Orthorhombic La2Ni8PtSi from first principles

This crystal was built from LaNi4Si (Cmmm) by replacing 50% of the Si by Ge in an ordered pattern, then replacing Ge by Pt.

Method
We optimised the atoms and lattice with plane-wave r2SCAN in our DFT code, keeping the symmetry. For comparison we relaxed it with the hybrid HSE06 (our DFT code) and PBEsol (our DFT code).

Computing times, on virtual CPUs of a shared AMD EPYC server
Method | k-points | One run
r2SCAN (our DFT code) | 7×7×7 | 2.4 min on 1 CPU
PBEsol (our DFT code) | 7×7×7 | 97 s on 1 CPU
MS1 (VASP) | 7×7×7 | not given
r2SCAN (our DFT code, second run) | 7×7×7 | 98 s on 1 CPU
HSE06 (our DFT code) | 7×7×7 | 89 s on 16 CPUs
HISS (our DFT code) | 7×7×7 | 2 min on 12 CPUs
One run is the wall time to compute the 12-atom cell from scratch, at fixed geometry with those k-points, plus any analysis of its bands, orbitals and charges, which differs between methods.

The properties listed below are for a state with no moment on Ni. HSE06 tends to make a metal's bands too wide and its moments too large, so a GGA is often nearer to measurement. The density of states is a broadened average over interpolated bands, and can be 20% or more from the value at the Fermi level itself.

Structure
The crystal is orthorhombic (Immm). Its primitive cell in POSCAR format:
La2Ni8PtSi
1.0
5.0478 0 0
-2.5239 -4.2644 -4.0286
2.5239 4.2644 -4.0286
Pt Si Ni La
1 1 8 2
Direct
0.5 0.75 0.75
0.5 0.25 0.25
0.991 0.484 0.016
0.009 0.016 0.484
0.523 0.016 0.484
0.477 0.484 0.016
0.6705 0.1748 0.8337
0.6705 0.6663 0.3252
0.3295 0.8337 0.1748
0.3295 0.3252 0.6663
0 0.9906 0.9906
0 0.5094 0.5094

Properties
Property | r2SCAN | HSE06 | PBEsol
Formation energy (eV/atom) | −0.465 | −0.456 | −0.499
Volume per atom (Å³) | 14.45 | 14.46 | 14.18
Bulk modulus (GPa) | n/a | n/a | 162
Density of states within 0.4 eV of E_F (states/eV per atom) | 0.79 | 0.44 | 0.85
Shear modulus (GPa) | n/a | n/a | 64

It has no band gap in r2SCAN, and the states at the Fermi level are mainly Ni d. It has none in HSE06 or HISS either. The machine-learned potential SevenNet-0 disagrees on the shear modulus, giving 42 GPa.

Stability
At 0 K, r2SCAN finds no imaginary vibration at the zone centre.